Relaxed structures: Pb2ZrTiO6

In Pb2ZrTiO6, every Ti atom was replaced by Sn or Hf. Each began in the structure of Pb2ZrTiO6, and the atoms and the lattice relaxed within its symmetry.

Pb2ZrTiO6 (P4/mmm), unstable to distortion according to a learned potential, relaxed in r2SCAN (VASP):
{"group": "P4/mmm", "cell": {"a": 5.697, "c": 4.067}, "sites": [["O", "1b", 0, 0, 0.5], ["O", "1d", 0.5, 0.5, 0.5], ["O", "4j", 0.2418, 0.2418, 0], ["Pb", "2e", 0, 0.5, 0.5], ["Ti", "1a", 0, 0, 0], ["Zr", "1c", 0.5, 0.5, 0]]}

Pb2ZrSnO6 (P4/mmm), unstable to distortion according to a learned potential, relaxed in r2SCAN (VASP):
{"group": "P4/mmm", "cell": {"a": 5.797, "c": 4.13}, "sites": [["O", "1b", 0, 0, 0.5], ["O", "1d", 0.5, 0.5, 0.5], ["O", "4j", 0.2476, 0.2476, 0], ["Pb", "2e", 0, 0.5, 0.5], ["Sn", "1a", 0, 0, 0], ["Zr", "1c", 0.5, 0.5, 0]]}

Pb2ZrHfO6 (P4/mmm), unstable to distortion according to a learned potential, relaxed in r2SCAN (VASP):
{"group": "P4/mmm", "cell": {"a": 5.843, "c": 4.131}, "sites": [["Hf", "1a", 0, 0, 0], ["O", "1b", 0, 0, 0.5], ["O", "1d", 0.5, 0.5, 0.5], ["O", "4j", 0.2485, 0.2485, 0], ["Pb", "2e", 0, 0.5, 0.5], ["Zr", "1c", 0.5, 0.5, 0]]}

Pb2ZrHfO6 (P4/mmm), held on the lattice of Pb2ZrTiO6, relaxed in r2SCAN (VASP):
{"group": "P4/mmm", "cell": {"a": 5.697, "c": 4.067}, "sites": [["Hf", "1a", 0, 0, 0], ["O", "1b", 0, 0, 0.5], ["O", "1d", 0.5, 0.5, 0.5], ["O", "4j", 0.2486, 0.2486, 0], ["Pb", "2e", 0, 0.5, 0.5], ["Zr", "1c", 0.5, 0.5, 0]]}
